Computed properties of TiWMoCo5 (Amm2)

TiWMoCo5 was modelled from NbWMoCo5 (Amm2; itself made from NbCo3 by substitution) by replacing Nb by Ti.

Method
PBEsol: plane-wave DFT, gave the structure
PET-OMat-S: machine-learned potential, relaxed for itself
r2SCAN: meta-GGA DFT, relaxed for itself

Computing times, on virtual CPUs of a shared AMD EPYC server
Method | k-points | One run
PBEsol | 9×8×8 | 3.2 min on 1 CPU
r2SCAN | 9×8×8 | 2.6 min on 1 CPU
PET-OMat-S | n/a | under 1 s on 1 CPU
PBEsol+DMFT (w2dynamics) | 8×8×8 | not given
One run is the wall time to compute the 8-atom cell from scratch, at fixed geometry with those k-points, plus any analysis of its bands, orbitals and charges, which differs between methods. DMFT's k-points and times are for primitive cells, which can have fewer atoms, and one run covers its bands and all the iterations of its loop.

The density of states is a broadened average over interpolated bands, and can be 20% or more from the value at the Fermi level itself. The spins were started parallel, and another order may lie lower.

Structure
data_TiWMoCo5
_symmetry_space_group_name_H-M 'Amm2'
_symmetry_Int_Tables_number 38
_cell_length_a 4.146
_cell_length_b 5.173
_cell_length_c 8.884
_cell_angle_alpha 90
_cell_angle_beta 90
_cell_angle_gamma 90
loop_
_atom_site_label
_atom_site_fract_x
_atom_site_fract_y
_atom_site_fract_z
Co1 0 0.2403 0.0908
Co2 0.5 0.2589 0.4177
Co3 0.5 0 0.1653
Ti1 0.5 0 0.6395
Mo1 0 0 0.8409
W1 0 0 0.3373

Properties
Property | Method and value
Formation energy (eV/atom) | PBEsol gives −0.092, PET-OMat-S gives −0.072
Spin moment per atom (μB) | PBEsol gives 0.07, r2SCAN gives 0.46
Volume per atom (Å³) | PBEsol gives 11.91, PET-OMat-S gives 12.32
Bulk modulus (GPa) | PBEsol gives 258
Density of states at E_F (states/eV per atom) | PBEsol gives 1.05, r2SCAN gives 0.82
Shear modulus (GPa) | PBEsol gives 79
Debye temperature from elasticity (K) | PBEsol gives 396
Highest phonon at Γ (cm⁻¹) | PBEsol gives 283, PET-OMat-S gives 276

It has no band gap in PBEsol, and the states at the Fermi level are mainly Co d. The hybrid HSE06 in a DFT program has no result, as its electronic state failed the program's own checks. Dynamical mean-field theory (PBEsol+DMFT in w2dynamics; U = 7.3 eV and J = 0.88 eV on Co d; U = 3.2 eV and J = 0.53 eV on Mo d; U = 3.7 eV and J = 0.57 eV on Ti d) describes the paramagnet at 600 K. Such results depend on U and J. The paramagnet is a Fermi liquid. It has a mass enhancement of 1.5 and no large unscreened d moment.

Stability
At 0 K, PBEsol finds no imaginary vibration at the zone centre, though PET-OMat-S finds it unstable against strain.